Ba2H2Br3Cl (Pm)

This crystal was built from BaHBr2 (P2/m) by replacing 25% of the Br by Cl in an ordered pattern.

VASP relaxed the cell in r2SCAN, with PBE PAW potentials (H, Cl, Br, Ba_sv_GW), a 520 eV cutoff, Gaussian smearing of 0.02 eV. That geometry also served for G0W0@HSE06 (VASP). A copy was also relaxed with PBEsol (VASP).

Computing times, on virtual CPUs of a shared Intel Xeon server
Method | k-points | One run
r2SCAN (VASP) | 5×5×4 | not given
PBEsol (VASP) | 5×5×4 | not given
HSE06 (Quantum ESPRESSO) | 3×3×2 | 2.2 min on 6 CPUs
G0W0@HSE06 (VASP) | 2×2×2 | not given
evGW@r2SCAN (VASP) | 2×2×2 | not given
One run is the wall time to compute the 8-atom cell from scratch, at fixed geometry with those k-points, plus any analysis of its bands, orbitals and charges, which differs between methods.

The G0W0@HSE06 gap is rough, as its basis and k-mesh aren't fully converged. The formation energy's elemental references include the Br2 molecule.

Property | r2SCAN | G0W0@HSE06 | PBEsol
Band gap (eV) | 5.26 | 7.29 | 4.70
Formation energy (eV/atom) | −2.039 | n/a | −1.836
Volume per atom (Å³) | 28.10 | n/a | 26.72
Mean static permittivity | n/a | n/a | 9.0
Bulk modulus (GPa) | 28 | n/a | 29
Harmonic-mean hole mass (m_e) | n/a | n/a | 1.02

In r2SCAN the gap is nearly direct; the valence edge is mainly Br p. evGW@r2SCAN tends to overestimate gaps. The self-consistent evGW@r2SCAN in the program VASP gives a band gap of 7.87 eV.

At 0 K, PBEsol finds no imaginary vibration at the zone centre. Its r2SCAN energy of mixing from BaHBr2 and BaHCl2 in the P2/m structure is +7 meV/atom.

Monoclinic, Pm (No. 6), with a = 5.370 Å, b = 5.456 Å, c = 7.672 Å, β = 90.7°
H 1a (0.057, 0, 0.537), 1a (0.950, 0, 0.474)
Cl 1a (0.496, 0, 0.748)
Br 1a (0.502, 0, 0.248), 1b (0.001, 1/2, 0.753), 1b (0.997, 1/2, 0.245)
Ba 1a (0.998, 0, 0.991), 1b (0.498, 1/2, 0.504)

Ba has 6 Br at 3.28 to 3.36 and 2 Cl at 3.26 to 3.31 Å.